Magnetic moments of Co2HfGe2 (Pbcm)

The starting structure is that of Fe2HfSi2 (Pbcm), with Fe replaced by Co, and Si replaced by Ge.

Method
VASP relaxed the atoms and the lattice in PBE, with PBE PAW potentials (Co, Ge_d, Hf_pv), a 520 eV cutoff, Gaussian smearing of 0.1 eV and 4×4×5 k-points along the computed cell's own vectors. The spins are collinear and spin–orbit coupling is left out, so no moment has an orbital part. An atom's moment is the part within a sphere round it, so the atoms' moments needn't add up to the cell's.

Computing times, on virtual CPUs of a shared server
Method | k-points | Work | Runs | Total CPU time
PBE (VASP) | 4×4×5 | 1 cell of 20 atoms, relaxed | 8 | 8 h
A total includes any relaxation, mostly from another method's geometry, and further runs for band edges, spin states, other properties or references, whose cells and meshes can differ.

A machine-learned potential finds that the relaxed structure, once disturbed, distorts and gains about 7 meV per atom or more. The PBE formation energy is against the pure elements, each relaxed by the same method, and has no fitted corrections. In a test on known compounds, such values lay typically 0.05 eV per atom from measured enthalpies, and over 0.18 in one case of ten. It doesn't show whether the crystal is stable against other compounds.

Results
Property | Method and value
Net spin moment of the 20-atom cell | PBE gives 0.00 μB
Formation energy | PBE gives −0.452 eV/atom
Volume | PBE gives 14.05 Å³ per atom

In PBE the state given has no atom with a moment of 0.1 μB or more, and no gap or one of under 0.1 eV. Its spins started with sizes of 2.5 μB on Co. The crystal was first relaxed from a start with parallel spins, and two other patterns of signs were then tried at that geometry. Both ended with much the same moments as the first. An order that wasn't tried may lie lower. The relaxation kept the symmetry of the atoms and their starting spins. Any distortions of under 0.02 Å were then averaged out.

Structure
The crystal is orthorhombic (Pbcm). Its 20-atom cell in POSCAR format:
Co2HfGe2
1.0
7.5539 0 0
0 7.0585 0
0 0 5.2713
Co Ge Hf
8 8 4
Direct
0.9216 0.5434 0.75
0.0784 0.4566 0.25
0.0784 0.0434 0.75
0.9216 0.9566 0.25
0.4248 0.75 0
0.5752 0.25 0.5
0.5752 0.25 0
0.4248 0.75 0.5
0.6058 0.5405 0.75
0.3942 0.4595 0.25
0.3942 0.0405 0.75
0.6058 0.9595 0.25
0.0992 0.75 0
0.9008 0.25 0.5
0.9008 0.25 0
0.0992 0.75 0.5
0.7525 0.9069 0.75
0.2475 0.0931 0.25
0.2475 0.4069 0.75
0.7525 0.5931 0.25

Spin moments in μB, in the same order of atoms:
PBE: 0.00 0.00 0.00 0.00 0.00 0.00 0.00 0.00 0.00 0.00 0.00 0.00 0.00 0.00 0.00 0.00 0.00 0.00 0.00 0.00